Tetragonal SmLa from first principles

The starting structure is that of La (Fm-3m), with 1/2 of the La replaced by Sm in one ordered arrangement.

Method
We optimised the atoms and lattice with plane-wave PBEsol in VASP, keeping the symmetry. We then ran all-electron PBE (FLEUR) on the result. For comparison we relaxed it with the machine-learned potential SevenNet-0.

Computing times, on virtual CPUs of a shared server
Method | k-points | One run
PBEsol (VASP) | 10×10×8 | not given
PBE (FLEUR) | 10×10×8 | 31 min on 1 CPU
SevenNet-0 | n/a | under 1 s on 1 CPU
One run is the wall time to compute the 2-atom cell from scratch, at fixed geometry with those k-points, plus any analysis of its bands, orbitals and charges, which differs between methods.

The density of states is a broadened average over interpolated bands, and can be 20% or more from the value at the Fermi level itself. PBEsol: Without U the 4f levels lie too near the Fermi level. PBE: The open 4f shell is treated as ordinary bands, which puts it at or too near the Fermi level, so gaps aren't realistic. The Fermi velocity is from interpolated bands, which at times puts it 10 to 20% too low. Bulk SmLa was computed with parallel spins. At its relaxed geometry under PBEsol, one antiparallel start ends about 45 meV per magnetic atom higher, and no other order was tried.

Structure
The crystal is tetragonal, P4/mmm (No. 123), with a = 3.616 Å, c = 5.069 Å. Its sites are La 1a (0, 0, 0); Sm 1d (1/2, 1/2, 1/2).

Properties
Property | PBEsol | SevenNet-0 | PBE
Formation energy (eV/atom) | 0.030 | 0.007 | n/a
Spin moment per atom (μB) | 3.21 | n/a | 3.21
Volume per atom (Å³) | 33.14 | 35.58 | n/a
Bulk modulus (GPa) | n/a | 30 | n/a
Density of states at E_F (states/eV per atom) | 4.55 | n/a | 4.17
Mean Fermi velocity (10⁵ m/s) | 1.2 | n/a | 1.4

It has no band gap in PBEsol, and the states at the Fermi level are mainly Sm f. Local-orbital LDA in the program PySCF has no result, as it failed a test of convergence.

Stability
At 0 K, SevenNet-0 finds no imaginary vibration in a supercell of 64 atoms. In PBEsol another structure, of space group R-3m, lies 16 meV/atom lower.